Relaxed structures: CaY2SnN

One point defect at a time was put into CaY2SnN: Ca-on-Y antisite; Sn interstitial. The perfect cell has 30 atoms. Its lattice was held, and the atoms relaxed.

A neutral Ca-on-Y antisite in CaY2SnN (P4/mmm), 30-atom cell, relaxed in r2SCAN:
{"group": "C2/m", "cell": {"a": 13.623, "b": 9.583, "c": 10.803, "beta": 108.96}, "sites": [["Ca", "2a", 0, 0, 0], ["Ca", "4f", 0.25, 0.25, 0.5], ["Ca", "8j", 0.083, 0.2475, 0.834], ["N", "4g", 0, 0.2549, 0], ["N", "8j", 0.1675, 0.2502, 0.6678], ["Sn", "4i", 0.0833, 0.5, 0.3339], ["Sn", "4i", 0.0841, 0, 0.3361], ["Sn", "4i", 0.2482, 0.5, 0.9997], ["Y", "2b", 0, 0.5, 0], ["Y", "4h", 0, 0.2478, 0.5], ["Y", "4i", 0.1639, 0.5, 0.6658], ["Y", "4i", 0.1678, 0, 0.666], ["Y", "8j", 0.1667, 0.2484, 0.1656]]}

A neutral Ca-on-Y antisite in CaY2SnN (P4/mmm), 30-atom cell, relaxed in PBEsol:
{"group": "C2/m", "cell": {"a": 13.482, "b": 9.493, "c": 10.685, "beta": 108.87}, "sites": [["Ca", "2a", 0, 0, 0], ["Ca", "4f", 0.25, 0.25, 0.5], ["Ca", "8j", 0.083, 0.2475, 0.834], ["N", "4g", 0, 0.2544, 0], ["N", "8j", 0.1673, 0.2503, 0.6676], ["Sn", "4i", 0.0833, 0.5, 0.3337], ["Sn", "4i", 0.0842, 0, 0.3362], ["Sn", "4i", 0.248, 0.5, 0.9997], ["Y", "2b", 0, 0.5, 0], ["Y", "4h", 0, 0.2485, 0.5], ["Y", "4i", 0.1644, 0.5, 0.6662], ["Y", "4i", 0.1676, 0, 0.6661], ["Y", "8j", 0.1667, 0.2491, 0.1658]]}

A neutral Ca-on-Y antisite in CaY2SnN (P4/mmm), 30-atom cell, relaxed in r2SCAN+D3(BJ):
{"group": "C2/m", "cell": {"a": 13.551, "b": 9.541, "c": 10.74, "beta": 108.87}, "sites": [["Ca", "2a", 0, 0, 0], ["Ca", "4f", 0.25, 0.25, 0.5], ["Ca", "8j", 0.083, 0.2473, 0.834], ["N", "4g", 0, 0.2546, 0], ["N", "8j", 0.1674, 0.2502, 0.6677], ["Sn", "4i", 0.0833, 0.5, 0.3338], ["Sn", "4i", 0.0841, 0, 0.3359], ["Sn", "4i", 0.2482, 0.5, 0.9997], ["Y", "2b", 0, 0.5, 0], ["Y", "4h", 0, 0.2477, 0.5], ["Y", "4i", 0.1639, 0.5, 0.6658], ["Y", "4i", 0.168, 0, 0.6661], ["Y", "8j", 0.1667, 0.2483, 0.1656]]}

A neutral Sn interstitial in CaY2SnN (P4/mmm), 30-atom cell, relaxed in r2SCAN:
{"group": "C2/m", "cell": {"a": 13.623, "b": 9.583, "c": 10.803, "beta": 108.96}, "sites": [["Ca", "4g", 0, 0.2812, 0], ["Ca", "8j", 0.1426, 0.2117, 0.6483], ["N", "4f", 0.25, 0.25, 0.5], ["N", "8j", 0.0821, 0.258, 0.841], ["Sn", "2d", 0, 0.5, 0.5], ["Sn", "4i", 0.0431, 0, 0.407], ["Sn", "4i", 0.1726, 0, 0.1664], ["Sn", "4i", 0.1796, 0.5, 0.1633], ["Y", "4e", 0.25, 0.25, 0], ["Y", "4i", 0.0749, 0, 0.8671], ["Y", "4i", 0.0929, 0.5, 0.8145], ["Y", "4i", 0.2327, 0.5, 0.524], ["Y", "8j", 0.0999, 0.2659, 0.3142]]}

A neutral Sn interstitial in CaY2SnN (P4/mmm), 30-atom cell, relaxed in PBEsol:
{"group": "C2/m", "cell": {"a": 13.482, "b": 9.493, "c": 10.685, "beta": 108.87}, "sites": [["Ca", "4g", 0, 0.2801, 0], ["Ca", "8j", 0.1431, 0.2127, 0.6485], ["N", "4f", 0.25, 0.25, 0.5], ["N", "8j", 0.0822, 0.2571, 0.8405], ["Sn", "2d", 0, 0.5, 0.5], ["Sn", "4i", 0.0432, 0, 0.4061], ["Sn", "4i", 0.1729, 0, 0.1678], ["Sn", "4i", 0.1794, 0.5, 0.1626], ["Y", "4e", 0.25, 0.25, 0], ["Y", "4i", 0.0758, 0, 0.8681], ["Y", "4i", 0.0927, 0.5, 0.8156], ["Y", "4i", 0.2323, 0.5, 0.5225], ["Y", "8j", 0.0994, 0.2666, 0.3139]]}

A neutral Sn interstitial in CaY2SnN (P4/mmm), 30-atom cell, relaxed in r2SCAN+D3(BJ):
{"group": "C2/m", "cell": {"a": 13.551, "b": 9.541, "c": 10.74, "beta": 108.87}, "sites": [["Ca", "4g", 0, 0.2813, 0], ["Ca", "8j", 0.1426, 0.2118, 0.6482], ["N", "4f", 0.25, 0.25, 0.5], ["N", "8j", 0.0821, 0.2577, 0.8407], ["Sn", "2d", 0, 0.5, 0.5], ["Sn", "4i", 0.0432, 0, 0.4068], ["Sn", "4i", 0.1727, 0, 0.1668], ["Sn", "4i", 0.1797, 0.5, 0.1629], ["Y", "4e", 0.25, 0.25, 0], ["Y", "4i", 0.075, 0, 0.8676], ["Y", "4i", 0.0929, 0.5, 0.8144], ["Y", "4i", 0.2324, 0.5, 0.5237], ["Y", "8j", 0.0999, 0.2663, 0.3138]]}
